Relaxed structures: YNiAl4

One point defect at a time was put into YNiAl4: Ni vacancy; Y vacancy. The perfect cell has 24 atoms. Its lattice was held, and the atoms relaxed.

YNiAl4 (P21/m), relaxed in r2SCAN (VASP):
{"group": "P2_1/m", "cell": {"a": 4.044, "b": 6.575, "c": 7.939, "beta": 104.75}, "sites": [["Al", "2a", 0, 0, 0], ["Al", "2e", 0.4231, 0.75, 0.8454], ["Al", "4f", 0.1895, 0.0533, 0.3788], ["Ni", "2e", 0.2733, 0.75, 0.5468], ["Y", "2e", 0.3823, 0.25, 0.7649]]}

YNiAl4 (P21/m), relaxed in PBEsol (VASP):
{"group": "P2_1/m", "cell": {"a": 4.033, "b": 6.553, "c": 7.916, "beta": 104.76}, "sites": [["Al", "2a", 0, 0, 0], ["Al", "2e", 0.4234, 0.25, 0.8473], ["Al", "4f", 0.1887, 0.5522, 0.3777], ["Ni", "2e", 0.2738, 0.25, 0.5475], ["Y", "2e", 0.3824, 0.75, 0.7646]]}

A neutral Ni vacancy in YNiAl4 (P21/m), 24-atom cell, relaxed in r2SCAN (VASP):
23
Lattice="-4.0437 0 6.5745 -4.0437 0 -6.5745 -2.0219 -7.6774 0" pbc="T T T"
Al -4.046 -2.901 -3.666
Al -6.082 -7.658 -3.252
Al -6.04 -4.798 -2.941
Al -4.04 -6.473 -1.644
Al -8.091 -6.194 -1.644
Ni -4.041 -4.169 -1.644
Y -2.047 -1.759 -1.644
Y -6.044 -1.748 -1.644
Al -6.04 -4.798 -0.346
Al -2.045 -4.804 -0.344
Al -6.082 -7.658 -0.036
Al -8.086 -2.999 0.285
Al -4.046 -2.901 0.379
Y -8.087 -5.92 1.643
Y -4.043 -5.92 1.644
Ni -6.066 -3.506 1.643
Ni -2.022 -3.506 1.644
Al -6.066 -1.208 1.635
Al -2.022 -1.208 1.652
Al -4.042 -2.999 3.002
Al -6.052 -7.674 3.317
Al -6.088 -4.804 3.631
Al -6.052 -7.674 6.545

A neutral Ni vacancy in YNiAl4 (P21/m), 24-atom cell, relaxed in PBEsol (VASP):
23
Lattice="-4.0334 0 6.5532 -4.0334 0 -6.5532 -2.0167 -7.655 0" pbc="T T T"
Al -4.036 -2.883 -3.654
Al -6.067 -7.637 -3.247
Al -6.021 -4.788 -2.938
Al -4.03 -6.465 -1.638
Al -8.069 -6.178 -1.638
Ni -4.031 -4.156 -1.638
Y -2.046 -1.753 -1.638
Y -6.024 -1.737 -1.638
Al -6.021 -4.788 -0.338
Al -2.043 -4.797 -0.336
Al -6.067 -7.637 -0.03
Al -8.065 -2.997 0.258
Al -4.036 -2.883 0.377
Y -8.066 -5.902 1.632
Y -4.033 -5.902 1.644
Ni -6.05 -3.493 1.638
Ni -2.017 -3.493 1.638
Al -6.05 -1.193 1.631
Al -2.017 -1.193 1.645
Al -4.031 -2.997 3.019
Al -4.019 -0.001 3.304
Al -6.077 -4.797 3.613
Al -4.019 -0.001 6.526

A neutral Y vacancy in YNiAl4 (P21/m), 24-atom cell, relaxed in r2SCAN (VASP):
23
Lattice="-4.0437 0 6.5745 -4.0437 0 -6.5745 -2.0219 -7.6774 0" pbc="T T T"
Al -3.965 -2.862 -3.601
Al -4 -0.03 -3.241
Al -6.064 -4.783 -2.93
Al -4.027 -6.555 -1.644
Al -8.096 -6.533 -1.644
Ni -8.068 -4.251 -1.644
Ni -4.063 -4.236 -1.644
Y -6.064 -1.863 -1.644
Al -6.064 -4.783 -0.357
Al -2.024 -4.728 -0.362
Al -4 -0.03 -0.046
Al -0.041 -0.018 -0.049
Al -8.172 -2.851 0.305
Al -3.965 -2.862 0.314
Y -8.088 -5.825 1.648
Y -4.044 -5.825 1.639
Ni -6.066 -3.484 1.604
Al -6.066 -1.183 1.631
Ni -2.023 -3.484 1.684
Al -2.022 -1.183 1.656
Al -4.128 -2.851 2.982
Al -4.085 -0.018 3.336
Al -6.068 -4.728 3.649

A neutral Y vacancy in YNiAl4 (P21/m), 24-atom cell, relaxed in PBEsol (VASP):
23
Lattice="-4.0334 0 6.5532 -4.0334 0 -6.5532 -2.0167 -7.655 0" pbc="T T T"
Al -3.951 -2.847 -3.579
Al -3.995 -0.026 -3.241
Al -6.049 -4.778 -2.928
Al -4.017 -6.558 -1.638
Al -8.076 -6.529 -1.638
Ni -8.046 -4.245 -1.638
Ni -4.054 -4.235 -1.638
Y -6.049 -1.86 -1.638
Al -2.018 -4.73 -0.352
Al -6.049 -4.778 -0.349
Al -3.995 -0.026 -0.036
Al -0.035 -0.013 -0.034
Al -8.154 -2.835 0.296
Al -3.951 -2.847 0.303
Y -8.067 -5.802 1.646
Y -4.034 -5.802 1.63
Ni -6.051 -3.468 1.596
Al -6.05 -1.163 1.624
Ni -2.017 -3.468 1.68
Al -2.017 -1.163 1.653
Al -4.12 -2.835 2.981
Al -4.068 -0.013 3.31
Al -6.051 -4.73 3.628
